Relaxed structures: MoS2

In a sheet of MoS2, a fraction x of the Mo atoms was replaced by W. Every composition used one cell of 12 atoms with 4 of these sites, and the atoms and the in-plane lattice relaxed.

A sheet of Mo3WS8, relaxed in PBEsol (GPAW):
12
Lattice="6.284 0 0 -3.142 5.4421 0 0 0 16.1381" pbc="T T F"
S 1.571 0.907 6.507
S 4.713 0.907 6.507
S 0 3.628 6.507
S 3.142 3.628 6.508
W 0 1.814 8.069
Mo 3.142 1.818 8.069
Mo -1.575 4.533 8.069
Mo 1.575 4.533 8.069
S 1.571 0.907 9.631
S 4.713 0.907 9.631
S 0 3.628 9.631
S 3.142 3.628 9.63
